Relaxed structures: Sc3RhCo2Ge3

Films of Sc3RhCo2Ge3 with (010) faces were cut to different thicknesses. Each has the bulk's composition, and bare surfaces. Indices refer to the conventional cell of the ordered crystal (Amm2). On the hexagonal axes of the simpler crystal in which Co and Rh aren't told apart, (010) is of the type {10-10}. The in-plane lattice was held at the bulk's, and all atoms relaxed.

Sc3RhCo2Ge3 (Amm2), relaxed in r2SCAN+rVV10:
{"group": "Amm2", "cell": {"a": 3.801, "b": 11.098, "c": 6.553}, "sites": [["Co", "4e", 0.5, 0.1185, 0.6966], ["Ge", "2a", 0, 0, 0.5949], ["Ge", "4e", 0.5, 0.171, 0.0691], ["Rh", "2b", 0.5, 0, 0.3397], ["Sc", "2a", 0, 0, 0.0001], ["Sc", "4d", 0, 0.2081, 0.361]]}

The (010) surface of Sc3RhCo2Ge3 (Amm2), 5.5 Å film, spin-polarized, relaxed in r2SCAN:
9
Lattice="6.5729 0 0 0 3.8115 0 0 0 17.6021" pbc="T T F"
Sc 0.951 0 6.578
Ge 2.873 1.906 6.774
Co 5.164 1.906 7.557
Sc 3.292 0 8.801
Ge 5.989 0 8.801
Rh 1.087 1.906 8.801
Co 5.164 1.906 10.045
Ge 2.873 1.906 10.828
Sc 0.951 0 11.024

The (010) surface of Sc3RhCo2Ge3 (Amm2), 5.5 Å film, spin-polarized, relaxed in PBEsol:
9
Lattice="6.5306 0 0 0 3.7853 0 0 0 17.6021" pbc="T T F"
Sc 0.868 0 6.609
Ge 2.908 1.893 6.771
Co 5.18 1.893 7.562
Sc 3.26 0 8.801
Ge 5.912 0 8.801
Rh 1.077 1.893 8.801
Co 5.18 1.893 10.04
Ge 2.908 1.893 10.831
Sc 0.868 0 10.993

The (010) surface of Sc3RhCo2Ge3 (Amm2), 5.5 Å film, spin-polarized, relaxed in r2SCAN+rVV10:
9
Lattice="6.5536 0 0 0 3.8014 0 0 0 17.6021" pbc="T T F"
Sc 0.937 0 6.571
Ge 2.867 1.901 6.775
Co 5.153 1.901 7.558
Sc 3.281 0 8.801
Ge 5.977 0 8.801
Rh 1.088 1.901 8.801
Co 5.153 1.901 10.044
Ge 2.867 1.901 10.828
Sc 0.937 0 11.031

The (010) surface of Sc3RhCo2Ge3 (Amm2), 11.0 Å film, relaxed in r2SCAN:
18
Lattice="6.5729 0 0 0 3.8115 0 0 0 23.1217" pbc="T T F"
Sc 0.788 0 6.652
Ge 2.919 1.906 6.685
Co 5.152 1.906 7.646
Sc 3.288 0 8.663
Rh 1.063 1.906 8.692
Ge 5.951 0 8.942
Co 5.315 1.906 10.169
Ge 2.868 1.906 10.612
Sc 1 0 11.184
Sc 4.286 0 11.937
Ge 6.154 1.906 12.51
Co 2.029 1.906 12.952
Ge 2.664 0 14.179
Rh 4.35 1.906 14.429
Sc 0.002 0 14.459
Co 1.866 1.906 15.476
Ge 6.205 1.906 16.437
Sc 4.075 0 16.47

The (010) surface of Sc3RhCo2Ge3 (Amm2), 11.0 Å film, relaxed in PBEsol:
18
Lattice="6.5306 0 0 0 3.7853 0 0 0 23.1217" pbc="T T F"
Sc 0.71 0 6.672
Ge 2.894 1.893 6.695
Co 5.127 1.893 7.669
Sc 3.268 0 8.66
Rh 1.073 1.893 8.712
Ge 5.919 0 8.982
Co 5.289 1.893 10.205
Ge 2.868 1.893 10.606
Sc 1.013 0 11.193
Sc 4.278 0 11.929
Ge 6.134 1.893 12.516
Co 2.024 1.893 12.917
Ge 2.653 0 14.139
Rh 4.338 1.893 14.41
Sc 0.003 0 14.462
Co 1.862 1.893 15.452
Sc 3.976 0 16.449
Ge 6.16 1.893 16.427

The (010) surface of Sc3RhCo2Ge3 (Amm2), 11.0 Å film, relaxed in r2SCAN+rVV10:
18
Lattice="6.5536 0 0 0 3.8014 0 0 0 23.1217" pbc="T T F"
Sc 0.761 0 6.652
Ge 2.909 1.901 6.689
Co 5.143 1.901 7.651
Sc 3.277 0 8.666
Rh 1.065 1.901 8.702
Ge 5.935 0 8.954
Co 5.303 1.901 10.176
Ge 2.865 1.901 10.613
Sc 1.002 0 11.185
Sc 4.279 0 11.937
Ge 6.142 1.901 12.509
Co 2.026 1.901 12.945
Ge 2.658 0 14.168
Rh 4.342 1.901 14.42
Sc 0 0 14.455
Co 1.866 1.901 15.471
Ge 6.186 1.901 16.433
Sc 4.038 0 16.47

The (010) surface of Sc3RhCo2Ge3 (Amm2), 16.6 Å film, relaxed in r2SCAN:
27
Lattice="6.5729 0 0 0 3.8115 0 0 0 28.6412" pbc="T T F"
Sc 0.795 0 6.62
Ge 2.901 1.906 6.671
Co 5.139 1.906 7.608
Sc 3.269 0 8.654
Rh 1.044 1.906 8.68
Ge 5.926 0 8.891
Co 5.296 1.906 10.128
Ge 2.854 1.906 10.612
Sc 0.976 0 11.116
Sc 4.231 0 11.97
Ge 6.145 1.906 12.432
Co 2.028 1.906 12.997
Sc 0.032 0 14.321
Ge 2.707 0 14.321
Rh 4.371 1.906 14.321
Co 2.028 1.906 15.645
Ge 6.145 1.906 16.209
Sc 4.231 0 16.672
Sc 0.976 0 17.525
Ge 2.854 1.906 18.03
Co 5.296 1.906 18.514
Ge 5.926 0 19.75
Sc 3.269 0 19.987
Rh 1.044 1.906 19.961
Co 5.139 1.906 21.033
Sc 0.795 0 22.022
Ge 2.901 1.906 21.97

The (010) surface of Sc3RhCo2Ge3 (Amm2), 16.6 Å film, relaxed in PBEsol:
27
Lattice="6.5306 0 0 0 3.7853 0 0 0 28.6412" pbc="T T F"
Sc 0.688 0 6.665
Ge 2.88 1.893 6.697
Co 5.11 1.893 7.652
Sc 3.236 0 8.675
Rh 1.048 1.893 8.719
Ge 5.883 0 8.964
Co 5.264 1.893 10.185
Ge 2.85 1.893 10.631
Sc 0.991 0 11.147
Sc 4.222 0 11.98
Ge 6.122 1.893 12.45
Co 2.022 1.893 12.998
Sc 0.049 0 14.321
Ge 2.709 0 14.321
Rh 4.362 1.893 14.321
Co 2.022 1.893 15.643
Ge 6.122 1.893 16.192
Sc 4.222 0 16.661
Sc 0.991 0 17.494
Ge 2.85 1.893 18.011
Co 5.264 1.893 18.456
Ge 5.883 0 19.678
Rh 1.048 1.893 19.922
Sc 3.236 0 19.966
Co 5.11 1.893 20.989
Ge 2.88 1.893 21.944
Sc 0.688 0 21.976

The (010) surface of Sc3RhCo2Ge3 (Amm2), 16.6 Å film, relaxed in r2SCAN+rVV10:
27
Lattice="6.5536 0 0 0 3.8014 0 0 0 28.6412" pbc="T T F"
Sc 0.765 0 6.63
Ge 2.891 1.901 6.683
Co 5.127 1.901 7.622
Sc 3.255 0 8.667
Rh 1.044 1.901 8.698
Ge 5.908 0 8.913
Co 5.282 1.901 10.143
Ge 2.85 1.901 10.622
Sc 0.978 0 11.126
Sc 4.222 0 11.977
Ge 6.131 1.901 12.438
Co 2.025 1.901 12.999
Sc 0.036 0 14.321
Ge 2.702 0 14.321
Rh 4.363 1.901 14.321
Co 2.025 1.901 15.642
Ge 6.131 1.901 16.203
Sc 4.222 0 16.664
Sc 0.978 0 17.515
Ge 2.85 1.901 18.02
Co 5.282 1.901 18.498
Ge 5.908 0 19.728
Rh 1.044 1.901 19.943
Sc 3.255 0 19.974
Co 5.127 1.901 21.02
Sc 0.765 0 22.012
Ge 2.891 1.901 21.958

The (010) surface of Sc3RhCo2Ge3 (Amm2), 22.1 Å film, relaxed in r2SCAN:
36
Lattice="6.5729 0 0 0 3.8115 0 0 0 34.1607" pbc="T T F"
Sc 0.786 0 6.595
Ge 2.894 1.906 6.646
Co 5.133 1.906 7.586
Sc 3.264 0 8.628
Rh 1.038 1.906 8.654
Ge 5.923 0 8.87
Co 5.291 1.906 10.106
Ge 2.848 1.906 10.584
Sc 0.972 0 11.096
Sc 4.231 0 11.937
Ge 6.14 1.906 12.414
Co 2.02 1.906 12.964
Sc 0.021 0 14.312
Ge 2.69 0 14.272
Rh 4.361 1.906 14.303
Co 2.016 1.906 15.605
Ge 6.135 1.906 16.208
Sc 4.211 0 16.603
Sc 0.924 0 17.557
Ge 2.849 1.906 17.953
Co 5.302 1.906 18.555
Sc 3.308 0 19.849
Ge 5.976 0 19.888
Rh 1.075 1.906 19.858
Co 5.306 1.906 21.196
Ge 2.853 1.906 21.747
Sc 0.944 0 22.224
Sc 4.259 0 23.065
Ge 6.135 1.906 23.576
Co 2.005 1.906 24.055
Ge 2.636 0 25.291
Sc 6.55 0 25.533
Rh 4.325 1.906 25.506
Co 1.846 1.906 26.575
Ge 6.181 1.906 27.514
Sc 4.073 0 27.565

The (010) surface of Sc3RhCo2Ge3 (Amm2), 22.1 Å film, relaxed in PBEsol:
36
Lattice="6.5306 0 0 0 3.7853 0 0 0 34.1607" pbc="T T F"
Sc 0.675 0 6.664
Ge 2.871 1.893 6.693
Co 5.102 1.893 7.654
Sc 3.226 0 8.672
Rh 1.039 1.893 8.718
Ge 5.875 0 8.966
Co 5.256 1.893 10.189
Ge 2.841 1.893 10.627
Sc 0.982 0 11.151
Sc 4.217 0 11.972
Ge 6.113 1.893 12.458
Co 2.012 1.893 12.989
Sc 0.033 0 14.339
Ge 2.686 0 14.296
Rh 4.346 1.893 14.329
Co 2.005 1.893 15.624
Ge 6.109 1.893 16.218
Sc 4.201 0 16.611
Sc 0.936 0 17.55
Ge 2.843 1.893 17.943
Co 5.27 1.893 18.537
Sc 3.298 0 19.822
Rh 1.081 1.893 19.832
Ge 5.951 0 19.865
Co 5.277 1.893 21.172
Ge 2.848 1.893 21.703
Sc 0.952 0 22.188
Sc 4.247 0 23.009
Ge 6.106 1.893 23.534
Co 1.991 1.893 23.971
Ge 2.609 0 25.195
Rh 4.304 1.893 25.443
Sc 6.492 0 25.488
Co 1.836 1.893 26.507
Sc 3.94 0 27.497
Ge 6.137 1.893 27.467

The (010) surface of Sc3RhCo2Ge3 (Amm2), 22.1 Å film, relaxed in r2SCAN+rVV10:
36
Lattice="6.5536 0 0 0 3.8014 0 0 0 34.1607" pbc="T T F"
Sc 0.757 0 6.615
Ge 2.884 1.901 6.667
Co 5.12 1.901 7.609
Sc 3.249 0 8.65
Rh 1.038 1.901 8.682
Ge 5.903 0 8.9
Co 5.276 1.901 10.131
Ge 2.844 1.901 10.604
Sc 0.972 0 11.115
Sc 4.221 0 11.954
Ge 6.125 1.901 12.429
Co 2.016 1.901 12.976
Sc 0.024 0 14.321
Ge 2.684 0 14.282
Rh 4.352 1.901 14.312
Co 2.011 1.901 15.611
Ge 6.121 1.901 16.212
Sc 4.202 0 16.605
Sc 0.925 0 17.556
Ge 2.844 1.901 17.949
Co 5.287 1.901 18.55
Sc 3.301 0 19.839
Rh 1.075 1.901 19.849
Ge 5.961 0 19.879
Co 5.292 1.901 21.185
Ge 2.848 1.901 21.731
Sc 0.944 0 22.207
Sc 4.249 0 23.045
Ge 6.12 1.901 23.557
Co 2 1.901 24.029
Ge 2.626 0 25.26
Sc 6.526 0 25.511
Rh 4.315 1.901 25.479
Co 1.844 1.901 26.552
Sc 4.033 0 27.546
Ge 6.16 1.901 27.494
